Relaxed structures: Nb2FeNiS2

The amount of Sb in Nb2FeNiS2 was varied, by putting it in place of one Nb atom (site 2 of 2) in cells of 24 and 12 atoms. In each cell the atoms and the lattice relaxed.

Sb substituting for Nb (site 2 of 2) in Nb2FeNiS2 (Pm), 12.5% Sb, relaxed in PBE (VASP) (doubtful):
24
Lattice="0 7.2118 0 4.981 0 -5.1596 -4.8635 3.6059 -5.0764" pbc="T T T"
Fe -1.112 9.015 -8.213
Nb 0.576 3.557 -8.07
Fe -0.954 5.409 -8.085
Nb 0.576 7.26 -8.07
S 2.951 3.501 -6.982
S -1.854 3.589 -7.01
S -1.854 7.229 -7.01
S 2.951 7.317 -6.982
Nb 4.313 1.803 -5.463
Ni 1.219 3.545 -5.529
Ni 1.219 7.273 -5.529
Nb -0.609 9.015 -5.452
Ni -3.422 3.626 -5.409
Nb -0.651 5.409 -5.434
Ni -3.422 7.192 -5.409
S 1.681 5.409 -4.402
S 1.964 1.803 -4.337
S -2.883 5.409 -4.26
S -2.737 9.015 -4.201
Fe -0.956 1.803 -2.902
Nb 0.542 3.64 -2.884
Nb 0.542 7.178 -2.884
Fe -1.212 5.409 -2.71
Sb -0.325 5.409 -0.365

Sb substituting for Nb (site 2 of 2) in Nb2FeNiS2 (Pm), 25% Sb, relaxed in PBE (VASP) (doubtful):
12
Lattice="-4.6783 3.6373 -0.2847 4.6783 3.6373 0.2847 -0.2613 3.6373 -5.3463" pbc="T T T"
S 1.876 5.456 -4.228
S 0.62 9.093 -4.18
Fe -2.045 5.456 -3.681
Nb 0.578 3.916 -2.789
Nb 0.578 6.996 -2.789
Fe 3.454 5.456 -2.657
S -1.838 3.839 -2.245
S -1.838 7.073 -2.245
Nb -0.614 5.456 -0.684
Ni -3.175 3.695 -0.46
Sb -0.396 1.819 -0.432
Ni 1.503 3.58 -0.176
